MoPdZn2 (P4/mmm)

MoPdZn2 was modelled from NbPdZn2 (P4/mmm) by replacing Nb by Mo.

How was it computed?
We optimised the atoms and lattice with plane-wave r2SCAN in our DFT code, keeping the symmetry. For comparison we relaxed it with the hybrid HSE06 (our DFT code).

Computing times, on virtual CPUs of a shared AMD EPYC server
Method | k-points | One run
r2SCAN (our DFT code) | 13×13×5 | 34 s on 1 CPU
r2SCAN+SOC (our DFT code) | 13×13×5 | 60 s on 1 CPU
OFR2 (VASP) | 13×13×5 | not given
HSE06 (our DFT code) | 11×11×4 | 67 s on 2 CPUs
One run is the wall time to compute the 4-atom cell from scratch, at fixed geometry with those k-points, plus any analysis of its bands, orbitals and charges, which differs between methods.

The plasma energy is the unscreened one, from the bands' slopes on the Fermi surface, which was sampled on a fine grid of its own, and not on the k-mesh. It is not the plasmon's energy, which is shifted by transitions between bands. Among metals that have been measured, Drude fits to optical data mostly come within 10% of such values for simple and noble metals. They are up to about 40% lower for transition metals and their compounds, and lower still for strongly correlated ones. The mean over directions is a root mean square. The resistivity is only the part that phonons cause in a perfect, ordered crystal, by the Boltzmann equation with harmonic phonons and no thermal expansion. In tests, half of 74 compounds measured 1.1 to 2 times r2SCAN's value, or 1.2 to 2.1 times PBEsol's, in part from their defects. A quarter measured more, carbides often several times as much, and a few about a third less than was computed. The mean over directions is the inverse of the mean conductivity, and is near a polycrystal's value. HSE06 tends to make a metal's bands too wide and its moments too large, so a GGA is often nearer to measurement.

Where are the atoms?
Tetragonal, P4/mmm (No. 123), with a = 2.749 Å, c = 7.557 Å
Zn 2h (1/2, 1/2, 0.264)
Mo 1a (0, 0, 0)
Pd 1b (0, 0, 1/2)

What does the calculation predict?
Property | Method and value
Formation energy (eV/atom) | r2SCAN gives −0.168, HSE06 gives −0.185
Volume per atom (Å³) | r2SCAN gives 14.28, HSE06 gives 14.44
Resistivity from phonons at 300 K (mean over directions), in μΩ cm | r2SCAN gives 15.2
Drude plasma energy (mean over directions), in eV | r2SCAN gives 6.03

It has no band gap in r2SCAN. It has none in HSE06 either.

What is known of its stability?
At 0 K, r2SCAN finds no imaginary vibration in a supercell of 200 atoms.